Computed properties of CuZnIn2 (P63/mmc)

CuZnIn2 was derived from IrZnIn2 (P63/mmc) by replacing Ir by Cu.

Method
Structure relaxed by r2SCAN in our DFT code. Relaxed separately: the hybrid HSE06 (our DFT code), PBEsol (our DFT code) and the machine-learned potential PET-OMAD-S.

Computing times, on virtual CPUs of a shared AMD EPYC server
Method | k-points | One run
r2SCAN (our DFT code) | 10×10×5 | 41 s on 1 CPU
r2SCAN (GPAW) | 10×10×5 | not given
PBEsol (our DFT code) | 10×10×5 | 31 s on 1 CPU
r2SCAN+SOC (our DFT code) | 10×10×5 | 46 s on 2 CPUs
HSE06 (our DFT code) | 8×8×4 | 35 s on 6 CPUs
HSEsol (our DFT code) | 8×8×4 | 35 s on 6 CPUs
PET-OMAD-S | n/a | under 1 s on 1 CPU
One run is the wall time to compute the 8-atom cell from scratch, at fixed geometry with those k-points, plus any analysis of its bands, orbitals and charges, which differs between methods.

A machine-learned potential finds that this structure, once disturbed, distorts and gains at least 20 meV per atom. HSE06 tends to make a metal's bands too wide and its moments too large, so a GGA is often nearer to measurement. The density of states is a broadened average over interpolated bands, and can be 20% or more from the value at the Fermi level itself.

Structure
The crystal is hexagonal, P63/mmc (No. 194), with a = 4.282 Å, c = 9.963 Å. Its sites are Zn 2b (0, 0, 1/4); In 4f (2/3, 1/3, 0.094); Cu 2c (1/3, 2/3, 1/4).

Stability
At 0 K, PBEsol finds it unstable, with imaginary vibration at the zone centre (down to 54i cm⁻¹). In r2SCAN it is unstable against its elements.

Properties
Property | r2SCAN | HSE06 | PBEsol | PET-OMAD-S
Formation energy (eV/atom) | 0.076 | 0.067 | 0.094 | 0.091
Volume per atom (Å³) | 19.77 | 20.36 | 19.35 | 19.39
Bulk modulus (GPa) | n/a | n/a | 57 | 61
Density of states at E_F (states/eV per atom) | 0.34 | 0.32 | 0.34 | n/a
Highest phonon at Γ (cm⁻¹) | n/a | n/a | 201 | 201

It has no band gap in r2SCAN. It has none in HSE06 or HSEsol either.